Computed properties of Nb2MnFe (P4/mmm)

Nb2MnFe was modelled from V2MnFe (P4/mmm; itself made from VMn by substitution) by replacing V by Nb.

PBE: plane-wave DFT (our DFT code), gave the structure
PET-OMat-S: machine-learned potential, relaxed for itself
LAK: meta-GGA DFT (VASP), at the PBE geometry

Computing times, on virtual CPUs of a shared Intel Xeon (Granite Rapids) server
Method | k-points | One run
PBE (our DFT code) | 13×13×7 | 2 min on 1 CPU
LAK (VASP) | 13×13×7 | not given
PET-OMat-S | n/a | under 1 s on 1 CPU
One run is the wall time to compute the 4-atom cell from scratch, at fixed geometry with those k-points, plus any analysis of its bands, orbitals and charges, which differs between methods.

The density of states is a broadened average over interpolated bands, and can be 20% or more from the value at the Fermi level itself. In a related crystal, the mean Fermi velocity still moved on a denser k-mesh. The formation energy's elemental references include antiferromagnetic fcc Mn. The Fermi velocity is from interpolated bands, which at times puts it 10 to 20% too low. Bulk Nb2MnFe was computed with parallel spins. At its relaxed geometry under PBE, the lower of two antiparallel starts ends about 25 meV per magnetic atom higher, and no other order was tried.

The crystal is tetragonal (P4/mmm). Its primitive cell in JSON:
{"lattice_angstrom": [[3.0687, 0.0, 0.0], [0.0, 3.0687, 0.0], [0.0, 0.0, 6.1152]], "species": ["Nb", "Nb", "Mn", "Fe"], "fractional": [[0.5, 0.5, 0.2511], [0.5, 0.5, 0.7489], [0.0, 0.0, 0.5], [0.0, 0.0, 0.0]]}

Property | PBE | PET-OMat-S | LAK
Formation energy (eV/atom) | −0.100 | −0.078 | n/a
Spin moment per atom (μB) | 0.21 | n/a | 0.48
Volume per atom (Å³) | 14.40 | 14.50 | n/a
Bulk modulus (GPa) | n/a | 187 | n/a
Density of states at E_F (states/eV per atom) | 0.79 | n/a | 0.65
Highest phonon at Γ (cm⁻¹) | 268 | 261 | n/a
Mean Fermi velocity (10⁵ m/s) | 3.2 | n/a | 4.7

It has no band gap in PBE, and the states at the Fermi level are mainly Nb d, Fe d and Mn d.

At 0 K, PBE finds no imaginary vibration at the zone centre.